Relaxed structures: MnCo3Pt2Ni2

Hydrostatic pressure was applied to MnCo3Pt2Ni2. The atoms and the lattice relaxed at each pressure.

MnCo3Pt2Ni2 (P-4m2), spin-polarized, relaxed in r2SCAN:
{"group": "P-4m2", "cell": {"a": 3.678, "c": 7.312}, "sites": [["Co", "1a", 0, 0, 0], ["Co", "2g", 0, 0.5, 0.2375], ["Mn", "1d", 0, 0, 0.5], ["Ni", "1b", 0.5, 0.5, 0], ["Ni", "1c", 0.5, 0.5, 0.5], ["Pt", "2g", 0, 0.5, 0.7565]]}

MnCo3Pt2Ni2 (P-4m2), spin-polarized, relaxed in HSE06:
{"group": "P-4m2", "cell": {"a": 3.742, "c": 7.414}, "sites": [["Co", "1a", 0, 0, 0], ["Co", "2g", 0, 0.5, 0.239], ["Mn", "1d", 0, 0, 0.5], ["Ni", "1b", 0.5, 0.5, 0], ["Ni", "1c", 0.5, 0.5, 0.5], ["Pt", "2g", 0, 0.5, 0.7582]]}

MnCo3Pt2Ni2 (P-4m2), at 4 GPa, spin-polarized, relaxed in r2SCAN:
{"group": "P-4m2", "cell": {"a": 3.654, "c": 7.269}, "sites": [["Co", "1a", 0, 0, 0], ["Co", "2g", 0, 0.5, 0.238], ["Mn", "1d", 0, 0, 0.5], ["Ni", "1b", 0.5, 0.5, 0], ["Ni", "1c", 0.5, 0.5, 0.5], ["Pt", "2g", 0, 0.5, 0.7562]]}

MnCo3Pt2Ni2 (P-4m2), at 4 GPa, spin-polarized, relaxed in HSE06:
{"group": "P-4m2", "cell": {"a": 3.713, "c": 7.352}, "sites": [["Co", "1a", 0, 0, 0], ["Co", "2g", 0, 0.5, 0.24], ["Mn", "1d", 0, 0, 0.5], ["Ni", "1b", 0.5, 0.5, 0], ["Ni", "1c", 0.5, 0.5, 0.5], ["Pt", "2g", 0, 0.5, 0.758]]}

MnCo3Pt2Ni2 (P-4m2), at 8 GPa, spin-polarized, relaxed in r2SCAN:
{"group": "P-4m2", "cell": {"a": 3.634, "c": 7.23}, "sites": [["Co", "1a", 0, 0, 0], ["Co", "2g", 0, 0.5, 0.2384], ["Mn", "1d", 0, 0, 0.5], ["Ni", "1b", 0.5, 0.5, 0], ["Ni", "1c", 0.5, 0.5, 0.5], ["Pt", "2g", 0, 0.5, 0.7559]]}

MnCo3Pt2Ni2 (P-4m2), at 8 GPa, spin-polarized, relaxed in PBEsol:
{"group": "P-4m2", "cell": {"a": 3.593, "c": 7.156}, "sites": [["Co", "1a", 0, 0, 0], ["Co", "2g", 0, 0.5, 0.2406], ["Mn", "1d", 0, 0, 0.5], ["Ni", "1b", 0.5, 0.5, 0], ["Ni", "1c", 0.5, 0.5, 0.5], ["Pt", "2g", 0, 0.5, 0.7522]]}

MnCo3Pt2Ni2 (P-4m2), at 8 GPa, spin-polarized, relaxed in HSE06:
{"group": "P-4m2", "cell": {"a": 3.686, "c": 7.305}, "sites": [["Co", "1a", 0, 0, 0], ["Co", "2g", 0, 0.5, 0.2411], ["Mn", "1d", 0, 0, 0.5], ["Ni", "1b", 0.5, 0.5, 0], ["Ni", "1c", 0.5, 0.5, 0.5], ["Pt", "2g", 0, 0.5, 0.758]]}

MnCo3Pt2Ni2 (P-4m2), at 12 GPa, spin-polarized, relaxed in r2SCAN:
{"group": "P-4m2", "cell": {"a": 3.615, "c": 7.192}, "sites": [["Co", "1a", 0, 0, 0], ["Co", "2g", 0, 0.5, 0.2388], ["Mn", "1d", 0, 0, 0.5], ["Ni", "1b", 0.5, 0.5, 0], ["Ni", "1c", 0.5, 0.5, 0.5], ["Pt", "2g", 0, 0.5, 0.7556]]}

MnCo3Pt2Ni2 (P-4m2), at 12 GPa, spin-polarized, relaxed in PBEsol:
{"group": "P-4m2", "cell": {"a": 3.574, "c": 7.112}, "sites": [["Co", "1a", 0, 0, 0], ["Co", "2g", 0, 0.5, 0.2418], ["Mn", "1d", 0, 0, 0.5], ["Ni", "1b", 0.5, 0.5, 0], ["Ni", "1c", 0.5, 0.5, 0.5], ["Pt", "2g", 0, 0.5, 0.7517]]}

MnCo3Pt2Ni2 (P-4m2), at 12 GPa, spin-polarized, relaxed in HSE06:
{"group": "P-4m2", "cell": {"a": 3.663, "c": 7.262}, "sites": [["Co", "1a", 0, 0, 0], ["Co", "2g", 0, 0.5, 0.242], ["Mn", "1d", 0, 0, 0.5], ["Ni", "1b", 0.5, 0.5, 0], ["Ni", "1c", 0.5, 0.5, 0.5], ["Pt", "2g", 0, 0.5, 0.7579]]}

MnCo3Pt2Ni2 (P-4m2), at 16 GPa, spin-polarized, relaxed in r2SCAN:
{"group": "P-4m2", "cell": {"a": 3.597, "c": 7.157}, "sites": [["Co", "1a", 0, 0, 0], ["Co", "2g", 0, 0.5, 0.2391], ["Mn", "1d", 0, 0, 0.5], ["Ni", "1b", 0.5, 0.5, 0], ["Ni", "1c", 0.5, 0.5, 0.5], ["Pt", "2g", 0, 0.5, 0.7554]]}

MnCo3Pt2Ni2 (P-4m2), at 16 GPa, spin-polarized, relaxed in PBEsol:
{"group": "P-4m2", "cell": {"a": 3.556, "c": 7.07}, "sites": [["Co", "1a", 0, 0, 0], ["Co", "2g", 0, 0.5, 0.2432], ["Mn", "1d", 0, 0, 0.5], ["Ni", "1b", 0.5, 0.5, 0], ["Ni", "1c", 0.5, 0.5, 0.5], ["Pt", "2g", 0, 0.5, 0.7513]]}

MnCo3Pt2Ni2 (P-4m2), at 16 GPa, spin-polarized, relaxed in HSE06:
{"group": "P-4m2", "cell": {"a": 3.642, "c": 7.223}, "sites": [["Co", "1a", 0, 0, 0], ["Co", "2g", 0, 0.5, 0.2427], ["Mn", "1d", 0, 0, 0.5], ["Ni", "1b", 0.5, 0.5, 0], ["Ni", "1c", 0.5, 0.5, 0.5], ["Pt", "2g", 0, 0.5, 0.7579]]}
